Relaxed structures: HfNbCN

Films of HfNbCN with (11-20) faces were cut to different thicknesses. Each has the bulk's composition, and bare surfaces. The in-plane lattice was held at the bulk's, and all atoms relaxed.

HfNbCN (P3m1), relaxed in r2SCAN:
{"group": "P3m1", "cell": {"a": 3.122, "c": 10.847}, "sites": [["C", "1a", 0, 0, 0.2463], ["C", "1a", 0, 0, 0.9974], ["Hf", "1b", "1/3", "2/3", 0.6271], ["Hf", "1c", "2/3", "1/3", 0.3694], ["N", "1a", 0, 0, 0.5036], ["N", "1a", 0, 0, 0.7518], ["Nb", "1b", "1/3", "2/3", 0.1259], ["Nb", "1c", "2/3", "1/3", 0.8785]]}

HfNbCN (P3m1), relaxed in PBEsol:
{"group": "P3m1", "cell": {"a": 3.105, "c": 10.757}, "sites": [["C", "1a", 0, 0, 0.2455], ["C", "1a", 0, 0, 0.9976], ["Hf", "1b", "1/3", "2/3", 0.6269], ["Hf", "1c", "2/3", "1/3", 0.3699], ["N", "1a", 0, 0, 0.5035], ["N", "1a", 0, 0, 0.7527], ["Nb", "1b", "1/3", "2/3", 0.1255], ["Nb", "1c", "2/3", "1/3", 0.8783]]}

The (11-20) surface of HfNbCN (P3m1), 4.7 Å film, relaxed in r2SCAN:
24
Lattice="10.8469 0 0 0 5.4075 0 0 0 16.1056" pbc="T T F"
C 0.017 2.656 6.547
C 8.215 2.68 6.508
Hf 6.797 4.266 6.533
Nb 9.479 1.108 6.616
Hf 4.045 1.238 6.583
N 5.413 2.769 6.595
N 2.683 2.729 6.652
Nb 1.303 4.165 6.659
N 5.422 0.046 8.053
N 2.764 0.095 8.053
Nb 1.262 1.666 8.053
Hf 6.817 1.766 8.053
Nb 9.468 3.632 8.053
Hf 4.074 3.735 8.053
C 0.011 5.34 8.053
C 8.172 5.391 8.053
Nb 1.303 4.165 9.447
Nb 9.479 1.108 9.49
Hf 4.045 1.238 9.523
N 2.683 2.729 9.454
N 5.413 2.769 9.51
C 0.017 2.656 9.558
C 8.215 2.68 9.597
Hf 6.797 4.266 9.572

The (11-20) surface of HfNbCN (P3m1), 4.7 Å film, relaxed in PBEsol:
24
Lattice="10.7572 0 0 0 5.3774 0 0 0 16.1056" pbc="T T F"
C 10.754 2.645 6.534
C 8.166 2.662 6.509
Hf 6.753 4.265 6.536
Nb 9.41 1.059 6.609
Hf 4.017 1.219 6.588
N 5.378 2.754 6.6
N 2.646 2.705 6.657
Nb 1.285 4.172 6.67
N 5.376 0.047 8.053
N 2.725 0.097 8.053
Nb 1.244 1.668 8.053
Hf 6.772 1.756 8.053
Nb 9.4 3.609 8.053
Hf 4.032 3.72 8.053
C 10.749 5.316 8.053
C 8.104 5.351 8.053
N 2.646 2.705 9.448
Nb 1.285 4.172 9.435
Nb 9.41 1.059 9.497
Hf 4.017 1.219 9.517
N 5.378 2.754 9.505
C 10.754 2.645 9.571
C 8.166 2.662 9.596
Hf 6.753 4.265 9.569

The (11-20) surface of HfNbCN (P3m1), 6.2 Å film, relaxed in r2SCAN:
32
Lattice="10.8469 0 0 0 5.4075 0 0 0 17.6585" pbc="T T F"
Hf 6.77 4.258 6.468
Nb 9.484 1.139 6.629
Hf 4.049 1.191 6.585
C 0.009 2.692 6.634
C 8.187 2.686 6.551
N 2.683 2.703 6.713
N 5.419 2.741 6.675
Nb 1.297 4.183 6.668
N 5.421 0.019 7.883
C 8.168 5.401 7.926
N 2.737 0.047 7.95
Hf 6.837 1.755 8.044
Nb 9.465 3.66 8.046
C 0.034 5.373 7.976
Nb 1.305 1.712 8.068
Hf 4.064 3.699 8.051
Hf 4.064 0.995 9.608
Nb 9.465 0.956 9.612
Nb 1.305 4.415 9.59
Hf 6.837 4.459 9.614
C 0.034 2.669 9.683
C 8.168 2.698 9.733
N 2.737 2.751 9.708
N 5.421 2.723 9.775
N 2.683 0 10.946
N 5.419 0.038 10.983
Nb 1.297 1.479 10.991
Nb 9.484 3.843 11.029
C 0.009 5.396 11.025
Hf 4.049 3.894 11.074
C 8.187 5.39 11.108
Hf 6.77 1.554 11.191

The (11-20) surface of HfNbCN (P3m1), 6.2 Å film, relaxed in PBEsol:
32
Lattice="10.7572 0 0 0 5.3774 0 0 0 17.6585" pbc="T T F"
Hf 6.721 4.258 6.493
Nb 9.421 1.108 6.626
Hf 4.004 1.168 6.576
C 0 2.681 6.628
C 8.142 2.686 6.554
N 2.651 2.679 6.703
N 5.372 2.716 6.661
Nb 1.292 4.19 6.679
N 5.372 0.019 7.918
C 8.105 5.372 7.949
N 2.701 0.037 7.978
Hf 6.778 1.75 8.042
C 0.022 5.345 7.999
Nb 1.296 1.701 8.066
Nb 9.394 3.638 8.057
Hf 4.029 3.673 8.053
Nb 9.394 0.949 9.601
Hf 4.029 0.984 9.606
Nb 1.296 4.39 9.592
Hf 6.778 4.439 9.617
C 0.022 2.657 9.66
N 2.701 2.726 9.68
N 5.372 2.708 9.741
C 8.105 2.683 9.709
N 5.372 0.027 10.998
Nb 1.292 1.501 10.98
Nb 9.421 3.796 11.033
C 0 5.37 11.03
N 2.651 5.368 10.955
Hf 4.004 3.856 11.082
C 8.142 5.375 11.105
Hf 6.721 1.569 11.166

The (11-20) surface of HfNbCN (P3m1), 7.8 Å film, relaxed in r2SCAN:
40
Lattice="10.8469 0 0 0 5.4075 0 0 0 19.2113" pbc="T T F"
C 8.202 2.716 6.508
Hf 6.767 4.267 6.463
Nb 9.501 1.133 6.611
Hf 4.027 1.169 6.59
C 0.024 2.684 6.608
N 5.397 2.736 6.608
N 2.665 2.685 6.701
Nb 1.296 4.199 6.669
C 8.164 0.008 7.937
N 2.732 0.019 8.035
N 5.417 0.013 7.955
Hf 6.834 1.787 7.998
Nb 9.464 3.63 8.03
Hf 4.075 3.656 8.026
C 0.017 5.376 8.007
Nb 1.298 1.725 8.084
Nb 9.479 0.943 9.606
Hf 4.084 0.998 9.606
C 0.027 2.679 9.606
N 2.713 2.726 9.606
C 8.182 2.703 9.606
N 5.409 2.754 9.606
Nb 1.329 4.435 9.606
Hf 6.838 4.487 9.606
Nb 1.298 1.725 11.127
N 2.732 0.019 11.176
Hf 6.834 1.787 11.213
Nb 9.464 3.63 11.182
Hf 4.075 3.656 11.185
C 0.017 5.376 11.204
N 5.417 0.013 11.256
C 8.164 0.008 11.275
N 2.665 2.685 12.511
Nb 1.296 4.199 12.543
Nb 9.501 1.133 12.6
Hf 4.027 1.169 12.621
C 0.024 2.684 12.603
N 5.397 2.736 12.603
C 8.202 2.716 12.704
Hf 6.767 4.267 12.748

The (11-20) surface of HfNbCN (P3m1), 7.8 Å film, relaxed in PBEsol:
40
Lattice="10.7572 0 0 0 5.3774 0 0 0 19.2113" pbc="T T F"
C 8.166 2.698 6.516
Hf 6.724 4.261 6.494
Nb 9.439 1.086 6.6
Hf 3.985 1.155 6.587
C 0.011 2.672 6.587
N 5.354 2.716 6.614
N 2.63 2.674 6.699
Nb 1.283 4.216 6.681
N 2.691 0.025 8.05
N 5.37 0.014 7.968
Hf 6.784 1.771 8.007
Hf 4.033 3.641 8.036
C 0.008 5.349 8.038
C 8.109 5.376 7.961
Nb 1.276 1.728 8.082
Nb 9.397 3.606 8.052
Nb 9.404 0.914 9.606
Hf 4.045 0.978 9.606
C 0.027 2.668 9.606
N 2.68 2.709 9.606
N 5.364 2.734 9.606
C 8.116 2.676 9.606
Nb 1.317 4.429 9.606
Hf 6.779 4.464 9.606
Nb 1.276 1.728 11.129
N 2.691 0.025 11.162
N 5.37 0.014 11.244
Hf 6.784 1.771 11.204
Hf 4.033 3.641 11.176
Nb 9.397 3.606 11.159
C 0.008 5.349 11.173
C 8.109 5.376 11.25
N 2.63 2.674 12.512
Nb 1.283 4.216 12.531
Nb 9.439 1.086 12.612
Hf 3.985 1.155 12.624
C 0.011 2.672 12.625
N 5.354 2.716 12.598
C 8.166 2.698 12.696
Hf 6.724 4.261 12.717
